Relaxed structures: TiSi2C3

One point defect at a time was put into TiSi2C3: C vacancy (site 4 of 6); Si vacancy (site 2 of 4); Ti vacancy (site 2 of 2). The perfect cell has 48 atoms. Its lattice was held, and the atoms relaxed.

TiSi2C3 (Cm), relaxed in HSE06:
{"group": "Cm", "cell": {"a": 16.614, "b": 3.164, "c": 5.075, "beta": 90.17}, "sites": [["C", "2a", 0.0623, 0.5, 0.8724], ["C", "2a", 0.1109, 0, 0.3758], ["C", "2a", 0.214, 0, 0.8684], ["C", "2a", 0.2776, 0.5, 0.3966], ["C", "2a", 0.3891, 0.5, 0.8654], ["C", "2a", 0.4457, 0, 0.3976], ["Si", "2a", 0.0576, 0.5, 0.5019], ["Si", "2a", 0.1104, 0, 0.0004], ["Si", "2a", 0.2205, 0, 0.4997], ["Si", "2a", 0.3892, 0.5, 0.4967], ["Ti", "2a", 0.2761, 0.5, 0.985], ["Ti", "2a", 0.4464, 0, 0.9902]]}

A neutral C vacancy (site 4 of 6) in TiSi2C3 (Cm), 48-atom cell, spin-polarized, relaxed in HSE06:
47
Lattice="-0.0077 -6.3276 -5.0751 0.0077 -6.3276 5.0751 -8.3068 1.5819 -0.0118" pbc="T T T"
C -4.719 -4.797 -4.463
C -1.946 -6.328 -4.447
Si -4.63 -7.861 -2.581
Si -1.884 -6.33 -2.565
Si -4.63 -4.79 -2.581
Si -7.364 -3.183 -2.551
Si -7.352 -6.322 -2.545
Si -1.837 -3.177 -2.525
C -0.912 -7.892 -2.025
C -3.696 -6.327 -1.969
C -0.917 -4.769 -2.028
C -3.685 -3.211 -2.017
C -6.444 -7.9 -1.91
C -6.448 -4.748 -1.909
C -6.496 -1.6 -1.895
Ti -3.728 0 -0.346
Si -6.463 -11.076 0.009
Si -6.466 -7.909 0.005
Si -6.463 -4.749 0.004
Si -6.468 -1.577 0.008
Ti -0.901 -11.083 0.065
Ti -3.72 -9.498 0.071
Ti -0.902 -7.897 0.053
Ti -3.72 -6.328 0.096
Ti -0.898 -4.756 0.053
Ti -3.721 -3.157 0.074
Ti -0.902 -1.573 0.064
C -7.265 -9.496 0.649
C -7.275 -6.328 0.643
C -7.27 -3.164 0.648
C -4.717 -1.529 0.611
C -1.837 -9.483 0.681
C -4.745 -7.906 0.72
C -4.745 -4.751 0.72
C -1.837 -3.173 0.68
C -7.275 0.005 0.655
C -1.863 -6.325 0.759
Si -7.337 -6.336 2.524
Si -7.337 -3.142 2.527
Si -1.833 -3.149 2.55
Si -4.68 -7.991 2.575
Si -1.757 -6.324 2.612
Si -4.678 -4.672 2.577
C -0.868 -7.94 3.075
C -0.87 -4.707 3.077
C -3.682 -3.116 3.055
C -6.491 -4.736 3.18

A neutral C vacancy (site 4 of 6) in TiSi2C3 (Cm), 48-atom cell, spin-polarized, relaxed in PBEsol:
47
Lattice="-0.0091 -6.3308 -5.0687 0.0091 -6.3308 5.0687 -8.3173 1.5827 -0.0141" pbc="T T T"
C -4.729 -4.811 -4.46
C -1.969 -6.331 -4.442
Si -4.636 -7.864 -2.575
Si -1.886 -6.334 -2.553
Si -4.635 -4.793 -2.574
Si -7.372 -3.184 -2.552
Si -7.363 -6.325 -2.544
Si -1.839 -3.181 -2.514
C -0.912 -7.894 -2.026
C -3.7 -6.33 -1.964
C -0.916 -4.774 -2.032
C -3.686 -3.215 -2.019
C -6.453 -7.904 -1.913
C -6.456 -4.75 -1.913
C -6.503 -1.6 -1.9
Ti -3.736 0.001 -0.342
Si -6.478 -11.083 0.003
Si -6.477 -7.914 -0.002
Si -6.473 -4.751 -0.003
Si -6.483 -1.576 0.002
Ti -0.907 -11.09 0.064
Ti -3.719 -9.505 0.073
Ti -0.905 -7.898 0.056
Ti -3.718 -6.332 0.101
Ti -0.9 -4.762 0.053
Ti -3.72 -3.156 0.079
Ti -0.91 -1.572 0.061
C -7.274 -9.501 0.643
C -7.28 -6.331 0.638
C -7.275 -3.166 0.643
C -4.725 -1.517 0.608
C -1.837 -9.489 0.677
C -4.753 -7.914 0.714
C -4.752 -4.751 0.714
C -1.837 -3.175 0.677
C -7.289 0.005 0.651
C -1.864 -6.328 0.764
Si -7.344 -6.339 2.517
Si -7.344 -3.145 2.519
Si -4.675 -7.986 2.575
Si -1.772 -6.327 2.624
Si -4.673 -4.684 2.576
Si -1.832 -3.148 2.555
C -3.683 -3.115 3.044
C -0.867 -7.946 3.065
C -0.869 -4.708 3.069
C -6.497 -4.74 3.17

A neutral C vacancy (site 4 of 6) in TiSi2C3 (Cm), 48-atom cell, spin-polarized, relaxed in r2SCAN:
47
Lattice="-0.0064 -6.334 -5.1016 0.0064 -6.334 5.1016 -8.3201 1.5835 -0.0097" pbc="T T T"
C -1.952 -6.334 -4.463
C -4.731 -4.806 -4.476
Si -4.637 -7.869 -2.593
Si -7.364 -6.328 -2.556
Si -1.885 -6.336 -2.58
Si -4.637 -4.795 -2.592
Si -7.376 -3.186 -2.562
Si -1.839 -3.182 -2.543
C -0.913 -7.9 -2.041
C -3.701 -6.334 -1.983
C -0.918 -4.774 -2.044
C -3.689 -3.216 -2.032
C -6.455 -7.907 -1.913
C -6.459 -4.753 -1.912
C -6.506 -1.602 -1.898
Ti -3.737 0 -0.348
Si -6.475 -11.087 0.013
Si -6.477 -7.917 0.008
Ti -0.902 -7.906 0.049
Si -6.474 -4.753 0.007
Ti -0.898 -4.761 0.048
Si -6.48 -1.579 0.011
Ti -0.902 -11.094 0.057
Ti -3.727 -9.508 0.067
Ti -3.726 -6.335 0.094
Ti -3.728 -3.16 0.071
Ti -0.903 -1.574 0.056
C -4.729 -1.526 0.625
C -7.273 -9.505 0.662
C -1.841 -9.495 0.69
C -4.758 -7.916 0.73
C -7.28 -6.335 0.656
C -4.757 -4.754 0.73
C -7.275 -3.167 0.661
C -1.842 -3.175 0.689
C -7.284 0.005 0.667
C -1.866 -6.332 0.767
Si -7.349 -6.343 2.539
Si -7.349 -3.145 2.541
Si -4.687 -8 2.588
Si -1.757 -6.331 2.62
Si -4.686 -4.676 2.589
Si -1.835 -3.15 2.558
C -0.869 -7.95 3.083
C -0.872 -4.71 3.085
C -3.687 -3.117 3.066
C -6.502 -4.741 3.203

A neutral Si vacancy (site 2 of 4) in TiSi2C3 (Cm), 48-atom cell, relaxed in HSE06:
47
Lattice="-0.0077 -6.3276 -5.0751 0.0077 -6.3276 5.0751 -8.3068 1.5819 -0.0118" pbc="T T T"
C -4.719 -4.805 -4.485
C -1.834 -6.326 -4.135
Si -4.647 -7.891 -2.596
Si -7.39 -6.341 -2.619
Si -4.64 -4.775 -2.594
Si -7.365 -3.143 -2.621
Si -1.868 -3.097 -2.589
Si -1.861 -6.326 -2.309
C -3.713 -3.159 -2.082
C -0.886 -8.012 -1.95
C -6.498 -7.936 -1.993
C -6.479 -4.746 -1.997
C -0.874 -4.631 -1.954
C -6.454 -1.536 -1.989
C -3.756 -6.331 -1.918
Ti -0.981 -11.186 -0.085
Si -6.462 -11.091 -0.058
Si -6.505 -7.924 -0.087
Si -6.465 -4.75 -0.101
Si -6.472 -1.547 -0.078
Ti -0.986 -1.471 -0.087
Ti -3.559 0 -0.084
Ti -3.741 -9.504 -0.006
Ti -3.738 -3.146 -0.005
Ti -0.921 -7.862 0.071
Ti -0.903 -4.787 0.068
Ti -3.637 -6.334 0.154
C -7.319 -9.506 0.555
C -1.858 -9.489 0.606
C -4.758 -7.885 0.587
C -7.287 -6.321 0.564
C -4.74 -4.773 0.593
C -7.264 -3.162 0.56
C -1.854 -3.168 0.606
C -4.719 -1.519 0.585
C -7.337 0.006 0.56
Si -7.366 -6.277 2.449
Si -7.356 -3.224 2.445
Si -4.582 -7.888 2.453
Si -4.559 -4.758 2.458
Si -1.852 -3.228 2.485
C -3.416 -6.327 2.846
C -1.011 -7.7 2.88
C -1.002 -4.964 2.879
C -3.691 -3.165 2.99
C -1.798 -6.33 3.082
C -6.402 -4.768 3.098

A neutral Si vacancy (site 2 of 4) in TiSi2C3 (Cm), 48-atom cell, relaxed in PBEsol:
47
Lattice="-0.0091 -6.3308 -5.0687 0.0091 -6.3308 5.0687 -8.3173 1.5827 -0.0141" pbc="T T T"
C -4.736 -4.806 -4.483
C -1.825 -6.329 -4.138
Si -4.657 -7.902 -2.595
Si -7.399 -6.345 -2.617
Si -4.65 -4.774 -2.594
Si -7.373 -3.143 -2.621
Si -1.871 -3.092 -2.578
Si -1.858 -6.33 -2.272
C -3.719 -3.163 -2.087
C -0.886 -8.021 -1.954
C -6.51 -7.942 -1.992
C -6.489 -4.748 -1.998
C -0.873 -4.626 -1.961
C -6.464 -1.535 -1.992
C -3.767 -6.336 -1.937
Ti -0.977 -11.172 -0.066
Si -6.478 -11.095 -0.064
Si -6.513 -7.925 -0.087
Si -6.476 -4.752 -0.101
Si -6.491 -1.554 -0.081
Ti -0.985 -1.491 -0.07
Ti -3.577 -0.002 -0.056
Ti -3.739 -9.508 0.001
Ti -3.737 -3.148 -0.005
Ti -0.935 -7.839 0.078
Ti -3.618 -6.336 0.13
Ti -0.921 -4.814 0.07
C -7.323 -9.508 0.553
C -1.85 -9.483 0.607
C -4.758 -7.884 0.58
C -7.298 -6.322 0.562
C -4.74 -4.776 0.586
C -7.282 -3.168 0.558
C -1.849 -3.18 0.609
C -4.738 -1.527 0.581
C -7.344 0.004 0.558
Si -4.579 -7.885 2.45
Si -7.377 -6.278 2.446
Si -7.367 -3.23 2.442
Si -4.554 -4.764 2.456
Si -1.853 -3.235 2.493
C -1.025 -7.685 2.874
C -3.398 -6.33 2.859
C -1.016 -4.986 2.876
C -1.806 -6.333 3.008
C -3.693 -3.164 2.985
C -6.405 -4.772 3.089

A neutral Si vacancy (site 2 of 4) in TiSi2C3 (Cm), 48-atom cell, relaxed in r2SCAN:
47
Lattice="-0.0064 -6.334 -5.1016 0.0064 -6.334 5.1016 -8.3201 1.5835 -0.0097" pbc="T T T"
C -4.736 -4.804 -4.498
C -1.834 -6.332 -4.166
Si -4.658 -7.906 -2.613
Si -7.397 -6.349 -2.629
Si -4.652 -4.775 -2.611
Si -7.373 -3.145 -2.632
Si -1.872 -3.095 -2.607
Si -1.862 -6.333 -2.322
C -3.718 -3.163 -2.101
C -0.886 -8.023 -1.976
C -6.509 -7.945 -1.993
C -6.49 -4.75 -1.997
C -0.874 -4.633 -1.981
C -6.465 -1.537 -1.992
C -3.766 -6.338 -1.948
Ti -0.975 -11.18 -0.069
Si -6.474 -11.101 -0.057
Si -6.511 -7.929 -0.081
Si -6.474 -4.755 -0.094
Si -6.486 -1.554 -0.074
Ti -0.981 -1.489 -0.072
Ti -3.582 -0.001 -0.067
Ti -3.747 -9.512 -0.011
Ti -3.744 -3.151 -0.014
Ti -0.926 -7.854 0.056
Ti -3.632 -6.339 0.125
Ti -0.911 -4.807 0.054
C -7.319 -9.513 0.57
C -1.86 -9.484 0.618
C -4.763 -7.892 0.597
C -7.295 -6.325 0.577
C -4.746 -4.777 0.602
C -7.276 -3.17 0.573
C -1.857 -3.184 0.619
C -4.739 -1.53 0.599
C -7.338 0.004 0.575
Si -4.586 -7.895 2.463
Si -7.378 -6.283 2.464
Si -4.564 -4.763 2.468
Si -7.369 -3.229 2.461
Si -1.858 -3.236 2.495
C -1.015 -7.707 2.905
C -3.426 -6.333 2.881
C -1.006 -4.969 2.905
C -3.697 -3.168 3.002
C -1.803 -6.336 3.065
C -6.414 -4.773 3.121

A neutral Ti vacancy (site 2 of 2) in TiSi2C3 (Cm), 48-atom cell, relaxed in HSE06:
47
Lattice="-0.0077 -6.3276 -5.0751 0.0077 -6.3276 5.0751 -8.3068 1.5819 -0.0118" pbc="T T T"
C -1.669 -6.287 -4.449
Si -4.614 -7.919 -2.616
Si -7.344 -6.337 -2.598
Si -1.807 -6.303 -2.563
Si -4.63 -4.743 -2.603
Si -7.324 -3.148 -2.569
Si -1.867 -3.165 -2.509
C -3.666 -6.327 -2.397
C -0.902 -7.908 -2.08
C -6.425 -7.901 -1.951
C -0.88 -4.729 -2.026
C -3.724 -3.16 -1.993
C -6.446 -4.764 -1.95
C -6.443 -1.564 -1.942
Si -6.516 -7.795 -0.057
Si -6.53 -4.871 -0.051
Si -6.447 -11.06 -0.04
Ti -0.856 -10.986 0.029
Ti -1.078 -7.844 0
Si -6.416 -1.625 -0.045
Ti -0.865 -1.608 0.047
Ti -3.853 -9.248 0.138
Ti -0.9 -4.792 0.1
Ti -3.794 -3.441 0.155
Ti -3.634 0.006 0.355
C -4.714 -10.933 0.586
C -7.169 -9.427 0.617
C -7.474 -6.34 0.598
C -7.155 -3.238 0.617
C -1.953 -3.162 0.648
C -4.677 -1.743 0.577
C -7.198 -0.025 0.608
C -2.018 -9.49 0.672
C -1.891 -6.272 0.699
C -4.873 -7.035 0.83
C -4.881 -5.651 0.823
Si -7.392 -6.336 2.499
Si -7.298 -3.179 2.493
Si -1.847 -3.163 2.53
Si -1.836 -6.318 2.558
Si -4.559 -7.794 2.699
Si -4.57 -4.878 2.69
C -0.853 -4.718 3.028
C -0.909 -7.922 3.066
C -6.448 -4.775 3.137
C -3.706 -3.189 3.057
C -3.591 -6.328 3.297

A neutral Ti vacancy (site 2 of 2) in TiSi2C3 (Cm), 48-atom cell, relaxed in PBEsol:
47
Lattice="-0.0091 -6.3308 -5.0687 0.0091 -6.3308 5.0687 -8.3173 1.5827 -0.0141" pbc="T T T"
C -1.674 -6.289 -4.434
Si -4.619 -7.922 -2.613
Si -7.359 -6.34 -2.6
Si -4.636 -4.747 -2.6
Si -7.334 -3.148 -2.57
Si -1.814 -6.306 -2.538
Si -1.871 -3.168 -2.497
C -3.671 -6.33 -2.37
C -0.906 -7.916 -2.077
C -6.435 -7.903 -1.96
C -6.457 -4.766 -1.959
C -0.879 -4.729 -2.019
C -3.732 -3.164 -2
C -6.45 -1.562 -1.949
Si -6.514 -7.803 -0.065
Si -6.528 -4.866 -0.061
Si -6.462 -11.069 -0.045
Ti -0.855 -10.989 0.032
Ti -1.076 -7.857 0.007
Si -6.427 -1.619 -0.05
Ti -0.898 -4.791 0.111
Ti -0.876 -1.614 0.053
Ti -3.872 -9.226 0.169
Ti -3.819 -3.472 0.178
Ti -3.638 0.006 0.349
C -4.721 -10.947 0.574
C -7.171 -9.429 0.612
C -7.468 -6.339 0.593
C -7.158 -3.238 0.61
C -1.964 -3.173 0.644
C -4.682 -1.736 0.566
C -7.216 -0.025 0.6
C -2.02 -9.496 0.67
C -1.914 -6.281 0.693
C -4.85 -7.04 0.807
C -4.856 -5.646 0.801
Si -7.399 -6.337 2.491
Si -7.306 -3.18 2.485
Si -1.854 -3.166 2.535
Si -1.84 -6.324 2.559
Si -4.562 -7.806 2.694
Si -4.573 -4.869 2.688
C -0.854 -4.724 3.016
C -0.91 -7.925 3.057
C -6.456 -4.777 3.125
C -3.713 -3.186 3.051
C -3.595 -6.331 3.291

A neutral Ti vacancy (site 2 of 2) in TiSi2C3 (Cm), 48-atom cell, relaxed in r2SCAN:
47
Lattice="-0.0064 -6.334 -5.1016 0.0064 -6.334 5.1016 -8.3201 1.5835 -0.0097" pbc="T T T"
C -1.68 -6.296 -4.464
Si -4.62 -7.927 -2.624
Si -7.356 -6.342 -2.612
Si -1.814 -6.312 -2.579
Si -4.636 -4.75 -2.612
Si -7.334 -3.149 -2.584
Si -1.869 -3.166 -2.528
C -3.672 -6.334 -2.394
C -0.904 -7.917 -2.099
C -6.438 -7.908 -1.957
C -6.459 -4.768 -1.956
C -0.882 -4.734 -2.048
C -3.729 -3.162 -2.011
C -6.454 -1.564 -1.945
Si -6.524 -7.805 -0.058
Si -6.539 -4.87 -0.052
Si -6.458 -11.071 -0.037
Ti -0.858 -10.997 0.031
Ti -1.075 -7.855 -0.008
Si -6.428 -1.624 -0.041
Ti -0.87 -1.613 0.047
Ti -3.866 -9.246 0.145
Ti -0.898 -4.795 0.086
Ti -3.808 -3.457 0.157
Ti -3.648 0.003 0.345
C -4.728 -10.947 0.601
C -7.173 -9.434 0.627
C -7.475 -6.344 0.61
C -7.164 -3.24 0.628
C -4.692 -1.745 0.593
C -7.209 -0.024 0.618
C -2.017 -9.493 0.681
C -1.886 -6.281 0.714
C -1.955 -3.175 0.659
C -4.87 -7.044 0.827
C -4.876 -5.65 0.821
Si -7.407 -6.341 2.516
Si -7.313 -3.182 2.508
Si -1.849 -3.169 2.541
Si -1.84 -6.325 2.572
Si -4.568 -7.805 2.706
Si -4.577 -4.877 2.7
C -0.856 -4.725 3.046
C -0.912 -7.93 3.081
C -3.711 -3.191 3.07
C -6.461 -4.779 3.16
C -3.6 -6.334 3.308
